Relaxed structures: Y5Nb2O12

In Y5Nb2O12, a fraction x of the Nb atoms was replaced by Ta. Every composition used one cell of 19 atoms with 2 of these sites, and the atoms and the lattice relaxed.

Y5TaNbO12 (C2), relaxed in PBEsol (VASP):
{"group": "C2", "cell": {"a": 12.288, "b": 5.822, "c": 7.339, "beta": 107.49}, "sites": [["Nb", "2b", 0, 0.7577, 0.5], ["O", "4c", 0.0008, 0.0025, 0.3056], ["O", "4c", 0.0009, 0.4976, 0.3035], ["O", "4c", 0.1539, 0.7495, 0.0736], ["O", "4c", 0.1544, 0.2504, 0.074], ["O", "4c", 0.1654, 0.7338, 0.5849], ["O", "4c", 0.1664, 0.2664, 0.5852], ["Ta", "2b", 0, 0.2427, 0.5], ["Y", "2a", 0, 0.9997, 0], ["Y", "4c", 0.1913, 0.4999, 0.3249], ["Y", "4c", 0.1986, 0.4998, 0.8633]]}

Y5Ta2O12 (C2/m), relaxed in PBEsol (VASP):
{"group": "C2/m", "cell": {"a": 12.305, "b": 5.82, "c": 7.342, "beta": 107.47}, "sites": [["O", "4i", 0.001, 0.5, 0.3034], ["O", "4i", 0.001, 0, 0.3054], ["O", "8j", 0.1542, 0.2504, 0.0737], ["O", "8j", 0.1661, 0.2661, 0.5853], ["Ta", "4h", 0, 0.2428, 0.5], ["Y", "2a", 0, 0, 0], ["Y", "4i", 0.1915, 0.5, 0.3249], ["Y", "4i", 0.1989, 0.5, 0.8634]]}
